Relaxed structures: Mn2FePdNi8

One point defect at a time was put into Mn2FePdNi8: Fe-on-Ni antisite (site 5 of 5); H interstitial. The perfect cell has 24 atoms. Its lattice was held, and the atoms relaxed.

Mn2FePdNi8 (Amm2), spin-polarized, relaxed in r2SCAN:
{"group": "Amm2", "cell": {"a": 3.551, "b": 5.084, "c": 15.28}, "sites": [["Fe", "2a", 0, 0, 0.6706], ["Mn", "2a", 0, 0, 0.3301], ["Mn", "2a", 0, 0, 0.9995], ["Ni", "2a", 0, 0, 0.1672], ["Ni", "2a", 0, 0, 0.8311], ["Ni", "4e", 0.5, 0.2445, 0.913], ["Ni", "4e", 0.5, 0.2468, 0.7488], ["Ni", "4e", 0.5, 0.2473, 0.0885], ["Pd", "2a", 0, 0, 0.5013]]}

Mn2FePdNi8 (Amm2), spin-polarized, relaxed in PBEsol:
{"group": "Amm2", "cell": {"a": 3.525, "b": 5.029, "c": 15.119}, "sites": [["Fe", "2a", 0, 0, 0.6705], ["Mn", "2a", 0, 0, 0.3301], ["Mn", "2a", 0, 0, 0.9995], ["Ni", "2a", 0, 0, 0.1673], ["Ni", "2a", 0, 0, 0.8312], ["Ni", "4e", 0.5, 0.2442, 0.9131], ["Ni", "4e", 0.5, 0.2463, 0.088], ["Ni", "4e", 0.5, 0.2475, 0.749], ["Pd", "2a", 0, 0, 0.501]]}

A neutral Fe-on-Ni antisite (site 5 of 5) in Mn2FePdNi8 (Amm2), 24-atom cell, spin-polarized, relaxed in r2SCAN:
24
Lattice="-3.5514 5.0844 0 3.5514 5.0844 0 0 -2.5422 -7.6402" pbc="T T T"
Mn 0 2.542 -7.621
Ni -1.805 1.297 -6.313
Ni 1.805 1.297 -6.313
Ni -1.808 3.789 -6.313
Ni 1.808 3.789 -6.313
Ni 0 2.542 -5.06
Fe 0 7.626 -5.087
Mn 0 0.078 -5.049
Mn 0 5.005 -5.03
Ni -1.808 3.798 -3.794
Ni 1.808 3.798 -3.794
Ni -1.744 6.369 -3.793
Ni 1.744 6.369 -3.793
Ni 0 0 -2.57
Fe 0 2.542 -2.614
Ni 0 5.085 -2.545
Fe 0 7.627 -2.53
Ni -1.769 3.824 -1.352
Ni 1.769 3.824 -1.352
Ni -1.773 6.345 -1.352
Ni 1.773 6.345 -1.352
Mn 0 0 -0.077
Pd 0 2.541 -0.025
Pd 0 7.628 -0.002

A neutral Fe-on-Ni antisite (site 5 of 5) in Mn2FePdNi8 (Amm2), 24-atom cell, spin-polarized, relaxed in PBEsol:
24
Lattice="-3.5246 5.0294 0 3.5246 5.0294 0 0 -2.5147 -7.5593" pbc="T T T"
Mn 0 2.515 -7.552
Ni -1.776 1.282 -6.246
Ni 1.776 1.282 -6.246
Ni -1.778 3.747 -6.245
Ni 1.778 3.747 -6.245
Mn 0 0.038 -4.991
Ni 0 2.516 -5.015
Mn 0 4.992 -4.991
Fe 0 7.544 -4.996
Ni -1.773 3.767 -3.761
Ni 1.773 3.767 -3.761
Ni -1.752 6.291 -3.761
Ni 1.752 6.291 -3.761
Fe 0 2.515 -2.58
Fe 0 7.543 -2.574
Ni 0 -0.005 -2.531
Ni 0 5.033 -2.527
Ni -1.758 3.791 -1.33
Ni 1.758 3.791 -1.33
Ni -1.763 6.268 -1.33
Ni 1.763 6.268 -1.33
Mn 0 0 -0.017
Pd 0 2.512 -0.017
Pd 0 7.546 -0.013

A neutral H interstitial in Mn2FePdNi8 (Amm2), 24-atom cell, spin-polarized, relaxed in r2SCAN:
25
Lattice="-3.5514 5.0844 0 3.5514 5.0844 0 0 -2.5422 -7.6402" pbc="T T T"
Mn 0 -2.488 -7.578
Pd 0 0.051 -7.612
Mn 0 2.59 -7.589
Pd 0 5.136 -7.613
Ni -1.78 1.343 -6.27
Ni 1.78 1.343 -6.27
Ni -1.768 3.823 -6.267
Ni 1.768 3.823 -6.267
Mn 0 -0.013 -5.043
Ni 0 2.59 -5.021
Mn 0 5.124 -5
Ni 0 7.659 -5.009
Ni -1.789 1.334 -3.755
H 0 1.322 -3.759
Ni 1.789 1.334 -3.755
Ni -1.776 3.847 -3.753
Ni 1.776 3.847 -3.753
Fe 0 7.687 -2.555
Ni 0 0.047 -2.498
Fe 0 2.672 -2.507
Ni 0 5.153 -2.507
Ni -1.781 3.891 -1.299
Ni 1.781 3.891 -1.299
Ni -1.773 6.4 -1.296
Ni 1.773 6.4 -1.296

A neutral H interstitial in Mn2FePdNi8 (Amm2), 24-atom cell, spin-polarized, relaxed in PBEsol:
25
Lattice="-3.5246 5.0294 0 3.5246 5.0294 0 0 -2.5147 -7.5593" pbc="T T T"
Mn 0 -2.461 -7.496
Pd 0 0.05 -7.527
Mn 0 2.563 -7.509
Pd 0 5.08 -7.528
Ni -1.765 1.33 -6.205
Ni 1.765 1.33 -6.205
Ni -1.757 3.784 -6.201
Ni 1.757 3.784 -6.201
Mn 0 -0.008 -4.987
Ni 0 2.568 -4.974
Ni 0 7.581 -4.96
Mn 0 5.072 -4.947
Ni -1.78 1.318 -3.719
H 0 1.305 -3.722
Ni 1.78 1.318 -3.719
Ni -1.762 3.809 -3.718
Ni 1.762 3.809 -3.718
Ni 0 0.042 -2.468
Fe 0 2.635 -2.485
Ni 0 5.092 -2.481
Fe 0 7.604 -2.527
Ni -1.765 3.85 -1.28
Ni 1.765 3.85 -1.28
Ni -1.76 6.325 -1.276
Ni 1.76 6.325 -1.276
